Relaxed structures: Sc2Ru3Co

A uniaxial stress strained Sc2Ru3Co along [0001]. Positive strain is tensile. Indices refer to the conventional cell of the ordered crystal (R-3m). On the cubic axes of the simpler crystal in which Co and Ru aren't told apart, [0001] is of the type <111>. The atoms and the rest of the lattice relaxed, so that the only stress is the imposed one.

Sc2Ru3Co (R-3m), spin-polarized, relaxed in LDA (our DFT code):
{"group": "R-3m", "cell": {"a": 5.02, "c": 12.139}, "sites": [["Co", "3a", 0, 0, 0], ["Ru", "9d", 0, 0.5, 0.5], ["Sc", "6c", 0, 0, 0.3751]]}

Sc2Ru3Co (R-3m), -1% uniaxial strain along [0001], spin-polarized, relaxed in PBEsol (VASP):
{"group": "R-3m", "cell": {"a": 5.08, "c": 12.123}, "sites": [["Co", "3a", 0, 0, 0], ["Ru", "9d", 0, 0.5, 0.5], ["Sc", "6c", 0, 0, 0.3749]]}

Sc2Ru3Co (R-3m), -1% uniaxial strain along [0001], spin-polarized, relaxed in LDA (our DFT code):
{"group": "R-3m", "cell": {"a": 5.034, "c": 12.017}, "sites": [["Co", "3a", 0, 0, 0], ["Ru", "9d", 0, 0.5, 0.5], ["Sc", "6c", 0, 0, 0.3748]]}

Sc2Ru3Co (R-3m), -1% uniaxial strain along [0001], spin-polarized, relaxed in r2SCAN (our DFT code):
{"group": "R-3m", "cell": {"a": 5.142, "c": 12.158}, "sites": [["Co", "3a", 0, 0, 0], ["Ru", "9d", 0, 0.5, 0.5], ["Sc", "6c", 0, 0, 0.3749]]}

Sc2Ru3Co (R-3m), +1% uniaxial strain along [0001], spin-polarized, relaxed in PBEsol (VASP):
{"group": "R-3m", "cell": {"a": 5.053, "c": 12.367}, "sites": [["Co", "3a", 0, 0, 0], ["Ru", "9d", 0, 0.5, 0.5], ["Sc", "6c", 0, 0, 0.3755]]}

Sc2Ru3Co (R-3m), +1% uniaxial strain along [0001], spin-polarized, relaxed in LDA (our DFT code):
{"group": "R-3m", "cell": {"a": 5.007, "c": 12.26}, "sites": [["Co", "3a", 0, 0, 0], ["Ru", "9d", 0, 0.5, 0.5], ["Sc", "6c", 0, 0, 0.3754]]}

Sc2Ru3Co (R-3m), +1% uniaxial strain along [0001], spin-polarized, relaxed in r2SCAN (our DFT code):
{"group": "R-3m", "cell": {"a": 5.117, "c": 12.403}, "sites": [["Co", "3a", 0, 0, 0], ["Ru", "9d", 0, 0.5, 0.5], ["Sc", "6c", 0, 0, 0.3757]]}

Sc2Ru3Co (R-3m), +2% uniaxial strain along [0001], spin-polarized, relaxed in PBEsol (VASP):
{"group": "R-3m", "cell": {"a": 5.04, "c": 12.49}, "sites": [["Co", "3a", 0, 0, 0], ["Ru", "9d", 0, 0.5, 0.5], ["Sc", "6c", 0, 0, 0.3758]]}

Sc2Ru3Co (R-3m), +2% uniaxial strain along [0001], spin-polarized, relaxed in LDA (our DFT code):
{"group": "R-3m", "cell": {"a": 4.995, "c": 12.381}, "sites": [["Co", "3a", 0, 0, 0], ["Ru", "9d", 0, 0.5, 0.5], ["Sc", "6c", 0, 0, 0.3757]]}

Sc2Ru3Co (R-3m), +2% uniaxial strain along [0001], spin-polarized, relaxed in r2SCAN (our DFT code):
{"group": "R-3m", "cell": {"a": 5.105, "c": 12.526}, "sites": [["Co", "3a", 0, 0, 0], ["Ru", "9d", 0, 0.5, 0.5], ["Sc", "6c", 0, 0, 0.3761]]}

Sc2Ru3Co (R-3m), +2% uniaxial strain along [0001], other dimensions held, spin-polarized, relaxed in PBEsol (VASP):
{"group": "R-3m", "cell": {"a": 5.066, "c": 12.49}, "sites": [["Co", "3a", 0, 0, 0], ["Ru", "9d", 0, 0.5, 0.5], ["Sc", "6c", 0, 0, 0.3757]]}

Sc2Ru3Co (R-3m), +2% uniaxial strain along [0001], other dimensions held, spin-polarized, relaxed in LDA (our DFT code):
{"group": "R-3m", "cell": {"a": 5.02, "c": 12.381}, "sites": [["Co", "3a", 0, 0, 0], ["Ru", "9d", 0, 0.5, 0.5], ["Sc", "6c", 0, 0, 0.3756]]}

Sc2Ru3Co (R-3m), +2% uniaxial strain along [0001], other dimensions held, spin-polarized, relaxed in r2SCAN (our DFT code):
{"group": "R-3m", "cell": {"a": 5.129, "c": 12.526}, "sites": [["Co", "3a", 0, 0, 0], ["Ru", "9d", 0, 0.5, 0.5], ["Sc", "6c", 0, 0, 0.376]]}
